Relaxed structures: SnGe2C3

Films of SnGe2C3 with (010) faces were cut to different thicknesses. Hydrogen caps every broken bond. Indices refer to the conventional cell of the ordered crystal (Imm2). The in-plane lattice was held at the bulk's, and all atoms relaxed.

The (010) surface of SnGe2C3 (Imm2), 5.0 Å film, hydrogen-capped, relaxed in PBEsol:
10
Lattice="3.3293 0 0 0 4.7306 0 0 0 18.8029" pbc="T T F"
H 1.665 2.156 6.543
H 0 4.184 6.767
C 0 0.08 7.675
Ge 1.665 1.152 7.735
C 1.665 2.178 9.401
Sn 0 3.505 9.401
C 0 0.08 11.128
Ge 1.665 1.152 11.068
H 0 4.184 12.036
H 1.665 2.156 12.26

The (010) surface of SnGe2C3 (Imm2), 10.0 Å film, hydrogen-capped, relaxed in PBEsol:
16
Lattice="3.3293 0 0 0 4.7306 0 0 0 23.8069" pbc="T T F"
H 1.665 2.169 6.544
H 0 4.196 6.766
C 0 0.095 7.673
Ge 1.665 1.166 7.738
C 1.665 2.186 9.408
Sn 0 3.521 9.4
Ge 1.665 1.167 11.096
C 0 0.051 11.174
C 1.665 2.417 12.633
Ge 0 3.533 12.711
Sn 1.665 1.156 14.407
C 0 4.551 14.399
C 1.665 2.46 16.134
Ge 0 3.531 16.069
H 1.665 1.83 17.041
H 0 4.535 17.263

The (010) surface of SnGe2C3 (Imm2), 15.0 Å film, hydrogen-capped, relaxed in PBEsol:
22
Lattice="3.3293 0 0 0 4.7306 0 0 0 28.811" pbc="T T F"
H 1.665 2.175 6.544
H 0 4.201 6.767
C 0 0.101 7.673
Ge 1.665 1.172 7.738
C 1.665 2.192 9.407
Sn 0 3.527 9.401
Ge 1.665 1.173 11.095
C 0 0.058 11.175
C 1.665 2.425 12.63
Ge 0 3.54 12.714
Sn 1.665 1.165 14.405
C 0 4.553 14.405
Ge 0 3.54 16.097
C 1.665 2.425 16.181
C 0 0.058 17.636
Ge 1.665 1.173 17.716
C 1.665 2.192 19.404
Sn 0 3.527 19.41
C 0 0.101 21.138
Ge 1.665 1.172 21.073
H 0 4.201 22.044
H 1.665 2.175 22.267

The (010) surface of SnGe2C3 (Imm2), 20.0 Å film, hydrogen-capped, relaxed in PBEsol:
28
Lattice="3.3293 0 0 0 4.7306 0 0 0 33.815" pbc="T T F"
H 1.665 2.178 6.544
H 0 4.204 6.767
C 0 0.104 7.673
Ge 1.665 1.175 7.738
C 1.665 2.195 9.408
Sn 0 3.53 9.401
Ge 1.665 1.176 11.095
C 0 0.061 11.175
C 1.665 2.428 12.63
Ge 0 3.543 12.714
Sn 1.665 1.168 14.406
C 0 4.556 14.405
Ge 0 3.543 16.097
C 1.665 2.429 16.181
C 0 0.063 17.634
Ge 1.665 1.178 17.718
C 1.665 2.191 19.41
Sn 0 3.534 19.409
Ge 1.665 1.178 21.101
C 0 0.063 21.185
C 1.665 2.426 22.64
Ge 0 3.541 22.72
Sn 1.665 1.165 24.414
C 0 4.561 24.407
C 1.665 2.469 26.142
Ge 0 3.54 26.077
H 1.665 1.839 27.048
H 0 4.544 27.271
